Relaxed structures: Co2Si

Films of Co2Si with (110) faces were cut to different thicknesses. Each has the bulk's composition, and bare surfaces. The in-plane lattice was held at the bulk's, and all atoms relaxed.

The (110) surface of Co2Si (Pnma), 4.4 Å film, spin-polarized, relaxed in r2SCAN:
18
Lattice="6.1058 0 0 0 6.9666 0 0 0 17.0814" pbc="T T F"
Si 4.5 4.213 6.648
Co 3.91 1.941 6.733
Co 4.023 6.42 6.984
Co 0.292 5.489 7.327
Si 5.736 0.843 7.582
Co 0.124 3.093 7.583
Co 2.428 3.963 7.738
Co 1.881 1.456 8.047
Si 2.273 6.17 8.279
Si 4.152 2.687 8.803
Co 4.545 4.939 9.035
Co 3.997 0.48 9.343
Si 0.69 4.327 9.5
Co 0.196 6.576 9.498
Co 0.027 2.005 9.755
Co 2.403 2.936 10.097
Co 2.516 5.424 10.349
Si 1.925 0.73 10.434

The (110) surface of Co2Si (Pnma), 4.4 Å film, spin-polarized, relaxed in PBEsol:
18
Lattice="6.0482 0 0 0 6.9725 0 0 0 17.0814" pbc="T T F"
Si 4.318 4.108 6.676
Co 4.214 6.385 6.856
Co 3.826 1.897 7.081
Co 0.307 5.396 7.297
Si 5.839 0.824 7.491
Co 0.013 3.101 7.681
Co 2.337 3.995 7.927
Si 2.279 6.348 7.939
Co 1.826 1.561 8.243
Co 4.538 5.047 8.838
Si 4.086 2.862 9.143
Co 4.028 0.509 9.155
Co 0.304 6.588 9.4
Si 0.526 4.31 9.591
Co 0.01 1.91 9.785
Co 2.539 5.384 10
Co 2.15 2.899 10.226
Si 2.047 0.622 10.405

The (110) surface of Co2Si (Pnma), 5.8 Å film, spin-polarized, relaxed in r2SCAN:
24
Lattice="6.1058 0 0 0 6.9666 0 0 0 18.54" pbc="T T F"
Si 4.581 4.054 6.544
Co 4.305 6.282 6.861
Co 0.332 3.02 7.243
Co 0.344 5.427 7.178
Co 3.973 1.93 7.252
Si 5.969 0.783 7.532
Co 2.57 4.194 7.574
Si 2.276 6.48 7.907
Co 1.854 1.685 8.527
Co 4.84 4.791 8.92
Co 4.065 0.345 9.087
Si 0.938 4.053 9.199
Si 3.559 2.914 9.341
Co 0.432 6.621 9.453
Co 5.763 2.175 9.62
Co 2.643 5.282 10.013
Si 2.22 0.487 10.633
Co 1.926 2.772 10.966
Si 4.633 6.184 11.008
Co 4.165 3.947 11.297
Co 0.524 5.036 11.288
Co 4.153 1.539 11.362
Co 0.191 0.685 11.679
Si 6.021 2.913 11.996

The (110) surface of Co2Si (Pnma), 5.8 Å film, spin-polarized, relaxed in PBEsol:
24
Lattice="6.0482 0 0 0 6.9725 0 0 0 18.54" pbc="T T F"
Si 4.528 4.07 6.587
Co 4.226 6.283 6.905
Co 3.906 1.926 7.211
Co 0.375 5.416 7.265
Co 0.274 3.02 7.358
Si 5.87 0.781 7.553
Co 2.517 4.158 7.636
Si 2.248 6.505 7.875
Co 1.843 1.678 8.545
Co 4.733 4.867 8.849
Co 4.012 0.369 9.096
Si 3.617 2.88 9.282
Si 0.837 4.092 9.258
Co 0.442 6.603 9.444
Co 5.77 2.106 9.691
Co 2.611 5.294 9.995
Si 2.206 0.468 10.665
Co 1.938 2.814 10.904
Si 4.632 6.192 10.987
Co 4.18 3.952 11.182
Co 4.079 1.557 11.275
Co 0.548 5.047 11.329
Co 0.228 0.69 11.635
Si 5.974 2.903 11.953

The (110) surface of Co2Si (Pnma), 7.3 Å film, spin-polarized, relaxed in r2SCAN:
30
Lattice="6.1058 0 0 0 6.9666 0 0 0 19.9986" pbc="T T F"
Si 4.589 3.989 6.556
Co 4.303 6.24 6.718
Co 3.9 1.811 7.012
Co 0.36 5.409 7.119
Si 6.008 0.758 7.447
Co 0.311 2.999 7.415
Co 2.563 4.088 7.686
Si 2.324 6.414 7.908
Co 1.928 1.646 8.5
Co 4.764 4.895 8.798
Co 4.182 0.402 8.903
Si 3.857 2.78 9.165
Si 0.819 4.325 9.232
Co 0.456 6.633 9.392
Co 5.949 2.096 9.858
Co 2.725 5.579 10.141
Co 2.112 3.15 10.606
Si 1.749 0.842 10.766
Si 4.817 6.264 10.833
Co 4.492 3.885 11.096
Co 3.91 1.412 11.201
Co 0.64 5.129 11.498
Si 0.244 2.931 12.091
Co 0.005 0.605 12.313
Si 2.665 4.241 12.551
Co 2.256 6.483 12.584
Co 2.208 1.926 12.879
Co 4.773 5.295 12.987
Co 4.371 2.757 13.28
Si 4.085 0.506 13.442

The (110) surface of Co2Si (Pnma), 7.3 Å film, spin-polarized, relaxed in PBEsol:
30
Lattice="6.0482 0 0 0 6.9725 0 0 0 19.9986" pbc="T T F"
Si 4.347 4.06 6.609
Co 4.22 6.335 6.785
Co 3.809 1.861 7.042
Co 0.341 5.404 7.271
Si 5.837 0.796 7.569
Co 0.017 3.056 7.64
Co 2.364 4.035 7.879
Si 2.281 6.413 7.898
Co 1.832 1.621 8.419
Co 4.586 4.982 8.725
Co 4.026 0.433 9.034
Si 3.921 2.765 9.112
Co 0.404 6.566 9.448
Si 0.57 4.236 9.454
Co 5.963 1.97 9.946
Co 2.629 5.456 10.053
Si 1.974 0.75 10.545
Co 2.14 3.08 10.551
Si 4.671 6.252 10.887
Co 4.566 3.92 10.964
Co 4.006 1.495 11.274
Co 0.712 5.107 11.579
Co 0.179 0.548 12.12
Si 0.262 2.927 12.101
Si 2.755 4.282 12.429
Co 2.526 6.542 12.358
Co 2.203 1.918 12.727
Co 4.783 5.347 12.956
Co 4.372 2.849 13.213
Si 4.245 0.574 13.39

The (110) surface of Co2Si (Pnma), 8.8 Å film, spin-polarized, relaxed in r2SCAN:
36
Lattice="6.1058 0 0 0 6.9666 0 0 0 21.4572" pbc="T T F"
Si 4.46 4.004 6.573
Co 4.189 6.278 6.708
Co 3.833 1.792 7.005
Co 0.313 5.399 7.137
Co 0.106 3.005 7.545
Si 5.856 0.736 7.556
Co 2.425 4 7.742
Si 2.279 6.337 7.967
Co 1.85 1.608 8.361
Co 4.656 4.963 8.725
Co 4.046 0.418 9.021
Si 3.956 2.768 9.111
Si 0.642 4.28 9.34
Co 0.409 6.577 9.448
Co 6.01 1.971 9.89
Co 2.671 5.422 10.087
Co 2.165 3.052 10.431
Si 2.035 0.723 10.574
Si 4.71 6.243 10.883
Co 4.58 3.914 11.026
Co 4.074 1.545 11.37
Co 0.735 4.995 11.567
Co 0.23 0.39 12.009
Si 6.103 2.686 12.117
Si 2.789 4.199 12.347
Co 2.699 6.549 12.436
Co 2.089 2.004 12.732
Co 4.895 5.359 13.096
Si 4.466 0.63 13.49
Co 4.32 2.967 13.715
Co 0.533 3.962 13.912
Si 0.889 6.231 13.901
Co 0.326 1.568 14.32
Co 2.912 5.174 14.452
Co 2.556 0.688 14.75
Si 2.285 2.963 14.884

The (110) surface of Co2Si (Pnma), 8.8 Å film, spin-polarized, relaxed in PBEsol:
36
Lattice="6.0482 0 0 0 6.9725 0 0 0 21.4572" pbc="T T F"
Si 4.348 4.063 6.604
Co 4.207 6.34 6.798
Co 3.817 1.857 7.047
Co 0.338 5.405 7.264
Si 5.833 0.783 7.584
Co 0.025 3.054 7.614
Co 2.378 4.026 7.869
Si 2.278 6.392 7.927
Co 1.834 1.605 8.403
Co 4.586 4.986 8.731
Co 4.021 0.442 9.068
Si 3.922 2.767 9.117
Si 0.578 4.237 9.417
Co 0.406 6.56 9.477
Co 5.947 1.958 9.892
Co 2.63 5.455 10.06
Co 2.136 3.045 10.488
Si 2.03 0.741 10.551
Si 4.651 6.231 10.906
Co 4.546 3.927 10.969
Co 4.051 1.517 11.397
Co 0.734 5.014 11.566
Co 0.227 0.413 11.981
Si 0.055 2.735 12.041
Si 2.759 4.206 12.34
Co 2.661 6.53 12.389
Co 2.095 1.986 12.726
Co 4.847 5.367 13.054
Si 4.403 0.58 13.53
Co 4.303 2.947 13.588
Co 0.609 3.919 13.843
Si 0.849 6.189 13.873
Co 0.295 1.567 14.194
Co 2.865 5.116 14.41
Co 2.474 0.633 14.659
Si 2.333 2.909 14.853
